Relaxed structures: PtSe2

In PtSe2, one Se atom in 18 was replaced by P or Te. All runs used one cell of 27 atoms, in which the atoms and the lattice relaxed.

Te substituting for Se in PtSe2 (P-3m1), 1 in 18, relaxed in PBE+D3(BJ):
{"group": "R3m", "cell": {"a": 11.359, "c": 14.59}, "sites": [["Pt", "9b", 0.1082, 0.5541, 0.2227], ["Pt", "9b", 0.111, 0.5555, 0.5541], ["Pt", "9b", 0.111, 0.2221, 0.2223], ["Se", "3a", 0, 0, 0.3093], ["Se", "3a", 0, 0, 0.9749], ["Se", "9b", 0.2212, 0.1106, 0.7989], ["Se", "9b", 0.2212, 0.1106, 0.4694], ["Se", "9b", 0.2216, 0.1108, 0.1343], ["Se", "18c", 0.0004, 0.3352, 0.6428], ["Te", "3a", 0, 0, 0.6537]]}
